Computed properties of In2B2N3As (P-6m2)

This crystal was built from Al2B2N3As (P-6m2; itself made from BN by substitution) by replacing Al by In.

How was it computed?
VASP relaxed the cell in rev-vdW-DF2, with PBE PAW potentials (B, N, As, In_d), a 520 eV cutoff, Gaussian smearing of 0.1 eV.

Computing times, on virtual CPUs of a shared server
Method | k-points | One run
rev-vdW-DF2 (VASP) | 13×13×3 | 3.8 min on 1 CPU
r2SCAN (VASP) | 13×13×3 | 11 min on 1 CPU
One run is the wall time to compute the 8-atom cell from scratch, at fixed geometry with those k-points, plus any analysis of its bands, orbitals and charges, which differs between methods.

The cell's proportions changed by 52% as it relaxed. A machine-learned potential finds that this structure, once disturbed, distorts and gains at least 590 meV per atom. The density of states is a broadened average over interpolated bands, and can be 20% or more from the value at the Fermi level itself.

Where are the atoms?
The crystal is hexagonal (P-6m2). Its primitive cell in POSCAR format:
In2B2N3As
1.0
3.5475 0 0
-1.7738 3.0722 0
0 0 9.9155
B N In As
2 3 2 1
Direct
0.3333 0.6667 0
0.3333 0.6667 0.5
0.3333 0.6667 0.8442
0.6667 0.3333 0
0.3333 0.6667 0.1558
0 0 0.7977
0 0 0.2023
0.6667 0.3333 0.5

What does the calculation predict?
Method | Formation energy (eV/atom) | Volume per atom (Å³) | Density of states at E_F (states/eV per atom)
rev-vdW-DF2 | 0.611 | 13.51 | 0.28

It has no band gap in rev-vdW-DF2, and the states at the Fermi level are mainly N p.

What is known of its stability?
In rev-vdW-DF2 it is unstable against its elements.